Relaxed structures: Sc2Ga2AlN5

In Sc2Ga2AlN5, one Sc atom in 8 (site 2 of 2) was replaced by Ti or Zr. All runs used one cell of 40 atoms, in which the atoms and the lattice relaxed.

Sc2Ga2AlN5 (R3m), relaxed in r2SCAN:
{"group": "R3m", "cell": {"a": 3.059, "c": 36.863}, "sites": [["Al", "3a", 0, 0, 0.601], ["Ga", "3a", 0, 0, 0.8003], ["Ga", "3a", 0, 0, 0.9986], ["N", "3a", 0, 0, 0.1012], ["N", "3a", 0, 0, 0.2983], ["N", "3a", 0, 0, 0.4991], ["N", "3a", 0, 0, 0.6972], ["N", "3a", 0, 0, 0.9036], ["Sc", "3a", 0, 0, 0.2012], ["Sc", "3a", 0, 0, 0.3994]]}

Sc2Ga2AlN5 (R3m), relaxed in HSE06:
{"group": "R3m", "cell": {"a": 3.052, "c": 36.785}, "sites": [["Al", "3a", 0, 0, 0.601], ["Ga", "3a", 0, 0, 0.8003], ["Ga", "3a", 0, 0, 0.9985], ["N", "3a", 0, 0, 0.1011], ["N", "3a", 0, 0, 0.2984], ["N", "3a", 0, 0, 0.4992], ["N", "3a", 0, 0, 0.6973], ["N", "3a", 0, 0, 0.9036], ["Sc", "3a", 0, 0, 0.2012], ["Sc", "3a", 0, 0, 0.3994]]}

Ti substituting for Sc (site 2 of 2) in Sc2Ga2AlN5 (R3m), 1 in 8, relaxed in r2SCAN:
{"group": "R3m", "cell": {"a": 6.088, "c": 36.881}, "sites": [["Al", "3a", 0, 0, 0.101], ["Al", "9b", 0.1669, 0.3338, 0.4342], ["Ga", "3a", 0, 0, 0.3008], ["Ga", "3a", 0, 0, 0.4981], ["Ga", "9b", 0.0004, 0.5002, 0.4988], ["Ga", "9b", 0.1667, 0.3335, 0.6335], ["N", "3a", 0, 0, 0.1968], ["N", "3a", 0, 0, 0.4038], ["N", "3a", 0, 0, 0.6015], ["N", "3a", 0, 0, 0.7984], ["N", "3a", 0, 0, 0.999], ["N", "9b", 0, 0.5, 0.4039], ["N", "9b", 0.0013, 0.5007, 0.9987], ["N", "9b", 0.0087, 0.5043, 0.6006], ["N", "9b", 0.1676, 0.3353, 0.132], ["N", "9b", 0.171, 0.3419, 0.5311], ["Sc", "3a", 0, 0, 0.7009], ["Sc", "9b", 0.0002, 0.5001, 0.7012], ["Sc", "9b", 0.1667, 0.3334, 0.2327], ["Ti", "3a", 0, 0, 0.8996]]}

Ti substituting for Sc (site 2 of 2) in Sc2Ga2AlN5 (R3m), 1 in 8, relaxed in PBEsol:
{"group": "R3m", "cell": {"a": 6.079, "c": 36.75}, "sites": [["Al", "3a", 0, 0, 0.1008], ["Al", "9b", 0.1668, 0.3337, 0.4341], ["Ga", "3a", 0, 0, 0.3008], ["Ga", "3a", 0, 0, 0.4983], ["Ga", "9b", 0.0002, 0.5001, 0.3002], ["Ga", "9b", 0.0004, 0.5002, 0.4989], ["N", "3a", 0, 0, 0.1971], ["N", "3a", 0, 0, 0.4035], ["N", "3a", 0, 0, 0.6014], ["N", "3a", 0, 0, 0.7984], ["N", "3a", 0, 0, 0.999], ["N", "9b", 0.0014, 0.5007, 0.9988], ["N", "9b", 0.0091, 0.5045, 0.6004], ["N", "9b", 0.1667, 0.3333, 0.737], ["N", "9b", 0.1677, 0.3353, 0.1319], ["N", "9b", 0.1712, 0.3423, 0.5315], ["Sc", "3a", 0, 0, 0.7009], ["Sc", "9b", 0.0002, 0.5001, 0.7011], ["Sc", "9b", 0.1667, 0.3335, 0.2328], ["Ti", "3a", 0, 0, 0.8999]]}

Ti substituting for Sc (site 2 of 2) in Sc2Ga2AlN5 (R3m), 1 in 8, relaxed in HSE06:
{"group": "R3m", "cell": {"a": 6.074, "c": 36.799}, "sites": [["Al", "3a", 0, 0, 0.899], ["Al", "9b", 0.0005, 0.5003, 0.8991], ["Ga", "3a", 0, 0, 0.5021], ["Ga", "3a", 0, 0, 0.6992], ["Ga", "9b", 0.0001, 0.5001, 0.6999], ["Ga", "9b", 0.1669, 0.3338, 0.8346], ["N", "3a", 0, 0, 0.0009], ["N", "3a", 0, 0, 0.2015], ["N", "3a", 0, 0, 0.3985], ["N", "3a", 0, 0, 0.5964], ["N", "3a", 0, 0, 0.8032], ["N", "9b", 0, 0.5, 0.5962], ["N", "9b", 0.002, 0.501, 0.2013], ["N", "9b", 0.0092, 0.5046, 0.8021], ["N", "9b", 0.1674, 0.3347, 0.3345], ["N", "9b", 0.1713, 0.3426, 0.7329], ["Sc", "3a", 0, 0, 0.299], ["Sc", "9b", 0.0001, 0.5001, 0.1007], ["Sc", "9b", 0.1668, 0.3336, 0.6321], ["Ti", "3a", 0, 0, 0.1004]]}

Zr substituting for Sc (site 2 of 2) in Sc2Ga2AlN5 (R3m), 1 in 8, relaxed in r2SCAN:
{"group": "R3m", "cell": {"a": 6.119, "c": 37.06}, "sites": [["Al", "3a", 0, 0, 0.8996], ["Al", "9b", 0.1668, 0.3337, 0.2326], ["Ga", "3a", 0, 0, 0.5018], ["Ga", "3a", 0, 0, 0.6993], ["Ga", "9b", 0.0031, 0.5015, 0.5021], ["Ga", "9b", 0.1684, 0.3368, 0.0322], ["N", "3a", 0, 0, 0.0011], ["N", "3a", 0, 0, 0.2016], ["N", "3a", 0, 0, 0.3982], ["N", "3a", 0, 0, 0.5962], ["N", "3a", 0, 0, 0.8035], ["N", "9b", 0.0002, 0.5001, 0.5961], ["N", "9b", 0.0005, 0.5003, 0.2018], ["N", "9b", 0.0007, 0.5004, 0.3985], ["N", "9b", 0.1667, 0.3334, 0.3342], ["N", "9b", 0.1668, 0.3335, 0.1365], ["Sc", "3a", 0, 0, 0.2984], ["Sc", "9b", 0.0001, 0.5, 0.1006], ["Sc", "9b", 0.0001, 0.5, 0.2988], ["Zr", "3a", 0, 0, 0.1004]]}

Zr substituting for Sc (site 2 of 2) in Sc2Ga2AlN5 (R3m), 1 in 8, relaxed in PBEsol:
{"group": "R3m", "cell": {"a": 6.109, "c": 36.912}, "sites": [["Al", "3a", 0, 0, 0.1003], ["Al", "9b", 0.0004, 0.5002, 0.1005], ["Ga", "3a", 0, 0, 0.3007], ["Ga", "3a", 0, 0, 0.4984], ["Ga", "9b", 0.0034, 0.5017, 0.3012], ["Ga", "9b", 0.1682, 0.3363, 0.8314], ["N", "3a", 0, 0, 0.1969], ["N", "3a", 0, 0, 0.4035], ["N", "3a", 0, 0, 0.6017], ["N", "3a", 0, 0, 0.7985], ["N", "3a", 0, 0, 0.9989], ["N", "9b", 0.0001, 0.5, 0.9993], ["N", "9b", 0.0003, 0.5001, 0.1972], ["N", "9b", 0.1668, 0.3335, 0.737], ["N", "9b", 0.167, 0.3339, 0.1315], ["N", "9b", 0.1671, 0.3343, 0.9347], ["Sc", "3a", 0, 0, 0.7015], ["Sc", "9b", 0.1667, 0.3334, 0.2328], ["Sc", "9b", 0.1667, 0.3334, 0.0344], ["Zr", "3a", 0, 0, 0.8997]]}

Zr substituting for Sc (site 2 of 2) in Sc2Ga2AlN5 (R3m), 1 in 8, relaxed in HSE06:
{"group": "R3m", "cell": {"a": 6.105, "c": 36.965}, "sites": [["Al", "3a", 0, 0, 0.1005], ["Al", "9b", 0.0004, 0.5002, 0.1007], ["Ga", "3a", 0, 0, 0.3006], ["Ga", "3a", 0, 0, 0.4982], ["Ga", "9b", 0.0033, 0.5016, 0.3011], ["Ga", "9b", 0.1681, 0.3363, 0.8312], ["N", "3a", 0, 0, 0.1965], ["N", "3a", 0, 0, 0.4036], ["N", "3a", 0, 0, 0.6019], ["N", "3a", 0, 0, 0.7984], ["N", "3a", 0, 0, 0.999], ["N", "9b", 0.0002, 0.5001, 0.9993], ["N", "9b", 0.1667, 0.3334, 0.5303], ["N", "9b", 0.1668, 0.3335, 0.7371], ["N", "9b", 0.1669, 0.3338, 0.9348], ["N", "9b", 0.1669, 0.3339, 0.1316], ["Sc", "3a", 0, 0, 0.7016], ["Sc", "9b", 0.1667, 0.3334, 0.2327], ["Sc", "9b", 0.1667, 0.3335, 0.0346], ["Zr", "3a", 0, 0, 0.8996]]}
